Relaxed structures: BaCaIr2N2

In BaCaIr2N2, every Ir atom was replaced by Mo, Sb or Pt. Each began in the structure of BaCaIr2N2, and the atoms and the lattice relaxed within its symmetry.

BaCaIr2N2 (P-4m2), relaxed in PBEsol (our DFT code):
{"group": "P-4m2", "cell": {"a": 3.73, "c": 7.801}, "sites": [["Ba", "1a", 0, 0, 0], ["Ca", "1d", 0, 0, 0.5], ["Ir", "2f", 0.5, 0.5, 0.2853], ["N", "2g", 0, 0.5, 0.2821]]}

BaCaIr2N2 (P-4m2), relaxed in LDA (Quantum ESPRESSO):
{"group": "P-4m2", "cell": {"a": 3.717, "c": 7.652}, "sites": [["Ba", "1a", 0, 0, 0], ["Ca", "1d", 0, 0, 0.5], ["Ir", "2f", 0.5, 0.5, 0.2894], ["N", "2g", 0, 0.5, 0.2848]]}

BaCaIr2N2 (P-4m2), relaxed in r2SCAN+SOC (our DFT code):
{"group": "P-4m2", "cell": {"a": 3.746, "c": 7.936}, "sites": [["Ba", "1a", 0, 0, 0], ["Ca", "1d", 0, 0, 0.5], ["Ir", "2f", 0.5, 0.5, 0.2843], ["N", "2g", 0, 0.5, 0.2824]]}

BaCaIr2N2 (P-4m2), relaxed in MS-PBEl (VASP):
{"group": "P-4m2", "cell": {"a": 3.754, "c": 8.038}, "sites": [["Ba", "1a", 0, 0, 0], ["Ca", "1d", 0, 0, 0.5], ["Ir", "2f", 0.5, 0.5, 0.2813], ["N", "2g", 0, 0.5, 0.2792]]}

BaCaMo2N2 (P-4m2), relaxed in PBEsol (our DFT code):
{"group": "P-4m2", "cell": {"a": 3.909, "c": 7.278}, "sites": [["Ba", "1a", 0, 0, 0], ["Ca", "1d", 0, 0, 0.5], ["Mo", "2f", 0.5, 0.5, 0.3354], ["N", "2g", 0, 0.5, 0.272]]}

BaCaMo2N2 (P-4m2), relaxed in LDA (Quantum ESPRESSO):
{"group": "P-4m2", "cell": {"a": 3.879, "c": 7.226}, "sites": [["Ba", "1a", 0, 0, 0], ["Ca", "1d", 0, 0, 0.5], ["Mo", "2f", 0.5, 0.5, 0.3353], ["N", "2g", 0, 0.5, 0.2726]]}

BaCaMo2N2 (P-4m2), relaxed in r2SCAN+SOC (our DFT code):
{"group": "P-4m2", "cell": {"a": 3.94, "c": 7.366}, "sites": [["Ba", "1a", 0, 0, 0], ["Ca", "1d", 0, 0, 0.5], ["Mo", "2f", 0.5, 0.5, 0.3375], ["N", "2g", 0, 0.5, 0.2719]]}

BaCaMo2N2 (P-4m2), relaxed in MS-PBEl (VASP):
{"group": "P-4m2", "cell": {"a": 3.958, "c": 7.396}, "sites": [["Ba", "1a", 0, 0, 0], ["Ca", "1d", 0, 0, 0.5], ["Mo", "2f", 0.5, 0.5, 0.3365], ["N", "2g", 0, 0.5, 0.2724]]}

BaCaSb2N2 (P-4m2), unstable to distortion according to a learned potential, relaxed in PBEsol (our DFT code):
{"group": "P-4m2", "cell": {"a": 4.189, "c": 7.288}, "sites": [["Ba", "1a", 0, 0, 0], ["Ca", "1d", 0, 0, 0.5], ["N", "2g", 0, 0.5, 0.3168], ["Sb", "2f", 0.5, 0.5, 0.2363]]}

BaCaSb2N2 (P-4m2), unstable to distortion according to a learned potential, relaxed in LDA (Quantum ESPRESSO):
{"group": "P-4m2", "cell": {"a": 4.164, "c": 7.174}, "sites": [["Ba", "1a", 0, 0, 0], ["Ca", "1d", 0, 0, 0.5], ["N", "2g", 0, 0.5, 0.3194], ["Sb", "2f", 0.5, 0.5, 0.2394]]}

BaCaSb2N2 (P-4m2), unstable to distortion according to a learned potential, relaxed in r2SCAN+SOC (our DFT code):
{"group": "P-4m2", "cell": {"a": 4.218, "c": 7.44}, "sites": [["Ba", "1a", 0, 0, 0], ["Ca", "1d", 0, 0, 0.5], ["N", "2g", 0, 0.5, 0.3166], ["Sb", "2f", 0.5, 0.5, 0.2424]]}

BaCaSb2N2 (P-4m2), unstable to distortion according to a learned potential, relaxed in MS-PBEl (VASP):
{"group": "P-4m2", "cell": {"a": 4.248, "c": 7.431}, "sites": [["Ba", "1a", 0, 0, 0], ["Ca", "1d", 0, 0, 0.5], ["N", "2g", 0, 0.5, 0.3131], ["Sb", "2f", 0.5, 0.5, 0.2331]]}

BaCaPt2N2 (P-4m2), relaxed in PBEsol (our DFT code):
{"group": "P-4m2", "cell": {"a": 3.797, "c": 7.618}, "sites": [["Ba", "1a", 0, 0, 0], ["Ca", "1d", 0, 0, 0.5], ["N", "2g", 0, 0.5, 0.2817], ["Pt", "2f", 0.5, 0.5, 0.2817]]}

BaCaPt2N2 (P-4m2), relaxed in LDA (Quantum ESPRESSO):
{"group": "P-4m2", "cell": {"a": 3.773, "c": 7.516}, "sites": [["Ba", "1a", 0, 0, 0], ["Ca", "1d", 0, 0, 0.5], ["N", "2g", 0, 0.5, 0.2839], ["Pt", "2f", 0.5, 0.5, 0.2846]]}

BaCaPt2N2 (P-4m2), relaxed in r2SCAN+SOC (our DFT code):
{"group": "P-4m2", "cell": {"a": 3.818, "c": 7.728}, "sites": [["Ba", "1a", 0, 0, 0], ["Ca", "1d", 0, 0, 0.5], ["N", "2g", 0, 0.5, 0.2826], ["Pt", "2f", 0.5, 0.5, 0.2815]]}

BaCaPt2N2 (P-4m2), relaxed in MS-PBEl (VASP):
{"group": "P-4m2", "cell": {"a": 3.819, "c": 7.844}, "sites": [["Ba", "1a", 0, 0, 0], ["Ca", "1d", 0, 0, 0.5], ["N", "2g", 0, 0.5, 0.2794], ["Pt", "2f", 0.5, 0.5, 0.2785]]}
